Orthorhombic SnGe5Pb2 from first principles

SnGe5Pb2 was built from SnGe5Si2 (Cmm2; itself made from Ge by substitution) by replacing Si by Pb.

How was it computed?
The geometry is from r2SCAN (our DFT code, 500 eV cutoff) under symmetry constraints. Values from PBEsol (our DFT code) and the machine-learned potential PET-OMAD-S follow a separate relaxation.

Computing times, on virtual CPUs of a shared Intel Xeon server
Method | k-points | One run
r2SCAN (our DFT code) | 7×7×7 | 3.7 min on 1 CPU
PBEsol (our DFT code) | 7×7×7 | 2.8 min on 1 CPU
LAK (VASP) | 7×7×7 | not given
v2-sregTM (VASP) | 7×7×7 | not given
HSE06 (our DFT code) | 6×6×6 | 1.7 min on 8 CPUs
HSE03 (our DFT code) | 6×6×6 | 90 s on 8 CPUs
PET-OMAD-S | n/a | under 1 s on 1 CPU
One run is the wall time to compute the 8-atom cell from scratch, at fixed geometry with those k-points, plus any analysis of its bands, orbitals and charges, which differs between methods.

The density of states is a broadened average over interpolated bands, and can be 20% or more from the value at the Fermi level itself.

Where are the atoms?
{"space_group": "Cmm2 (No. 35)", "abc_angstrom": [8.57, 8.646, 6.201], "angles": [90, 90, 90], "sites": [["Pb", "4d", 0.2437, 0, 0.4908], ["Ge", "4e", 0, 0.2406, 0.0068], ["Ge", "2a", 0, 0, 0.7744], ["Ge", "4c", 0.25, 0.25, 0.2264], ["Sn", "2b", 0, 0.5, 0.7777]]}

What does the calculation predict?
Formation energy (eV/atom): r2SCAN gives 0.176, PBEsol gives 0.194, PET-OMAD-S gives 0.176
Volume per atom (Å³): r2SCAN gives 28.72, PBEsol gives 28.52, PET-OMAD-S gives 28.55
Bulk modulus (GPa): PBEsol gives 48, PET-OMAD-S gives 48
Density of states at E_F (states/eV per atom): r2SCAN gives 0.10, PBEsol gives 0.15
Shear modulus (GPa): PBEsol gives 23, PET-OMAD-S gives 20

It has no band gap in r2SCAN, and the states at the Fermi level are mainly Ge p and Pb p. It has none in HSE06 or HSE03 either. rVV10 in the program VASP disagrees on the volume per atom, giving 31.18 Å³.

What is known of its stability?
At 0 K, r2SCAN finds no imaginary vibration at the zone centre. In r2SCAN it is unstable against its elements.